Relaxed structures: CaIrO3

Biaxial strain was applied to CaIrO3 in the (001) plane. Positive strain is tensile. The atoms and the rest of the lattice relaxed, so that the only stress is the imposed one.

CaIrO3 (Cmcm), -1% biaxial strain in the (001) plane, spin-polarized, relaxed in PBE (Quantum ESPRESSO):
{"group": "Cmcm", "cell": {"a": 3.177, "b": 9.754, "c": 7.399}, "sites": [["Ca", "4c", 0, 0.251, 0.25], ["Ir", "4b", 0, 0.5, 0], ["O", "4c", 0, 0.4219, 0.75], ["O", "8f", 0, 0.1263, 0.5506]]}

CaIrO3 (Cmcm), -0.5% biaxial strain in the (001) plane, spin-polarized, relaxed in PBE (Quantum ESPRESSO):
{"group": "Cmcm", "cell": {"a": 3.193, "b": 9.803, "c": 7.377}, "sites": [["Ca", "4c", 0, 0.2507, 0.75], ["Ir", "4b", 0, 0.5, 0], ["O", "4c", 0, 0.4211, 0.25], ["O", "8f", 0, 0.1255, 0.0506]]}

CaIrO3 (Cmcm), +0.5% biaxial strain in the (001) plane, spin-polarized, relaxed in PBE (Quantum ESPRESSO):
{"group": "Cmcm", "cell": {"a": 3.226, "b": 9.901, "c": 7.335}, "sites": [["Ca", "4c", 0, 0.2502, 0.75], ["Ir", "4b", 0, 0.5, 0], ["O", "4c", 0, 0.4197, 0.25], ["O", "8f", 0, 0.1239, 0.0504]]}

CaIrO3 (Cmcm), +1% biaxial strain in the (001) plane, spin-polarized, relaxed in PBE (Quantum ESPRESSO):
{"group": "Cmcm", "cell": {"a": 3.242, "b": 9.951, "c": 7.315}, "sites": [["Ca", "4c", 0, 0.2499, 0.75], ["Ir", "4b", 0, 0.5, 0], ["O", "4c", 0, 0.4191, 0.25], ["O", "8f", 0, 0.1231, 0.0503]]}

CaIrO3 (Cmcm), +1% biaxial strain in the (001) plane, other dimensions held, spin-polarized, relaxed in PBE (Quantum ESPRESSO):
{"group": "Cmcm", "cell": {"a": 3.242, "b": 9.951, "c": 7.356}, "sites": [["Ca", "4c", 0, 0.2496, 0.75], ["Ir", "4b", 0, 0.5, 0], ["O", "4c", 0, 0.4198, 0.25], ["O", "8f", 0, 0.1231, 0.0501]]}
